Relaxed structures: HfO2

The crystal structure of HfO2 was changed from fluorite to Pca21, P42/nmc, anatase or rutile. The composition was held, and the atoms and the lattice relaxed within each structure's symmetry.

HfO2 (P42/nmc), relaxed in SCAN (VASP):
{"group": "P4_2/nmc", "origin": 2, "cell": {"a": 3.547, "c": 5.185}, "sites": [["Hf", "2b", 0.25, 0.75, 0.75], ["O", "4d", 0.25, 0.25, 0.0572]]}

HfO2 (P42/nmc), relaxed in PBE (CP2K):
{"group": "P4_2/nmc", "origin": 2, "cell": {"a": 3.576, "c": 5.222}, "sites": [["Hf", "2b", 0.25, 0.75, 0.75], ["O", "4d", 0.25, 0.25, 0.057]]}

HfO2 (I41/amd), relaxed in SCAN (VASP):
{"group": "I4_1/amd", "origin": 2, "cell": {"a": 3.958, "c": 10.476}, "sites": [["Hf", "4b", 0, 0.25, 0.375], ["O", "8e", 0, 0.25, 0.173]]}
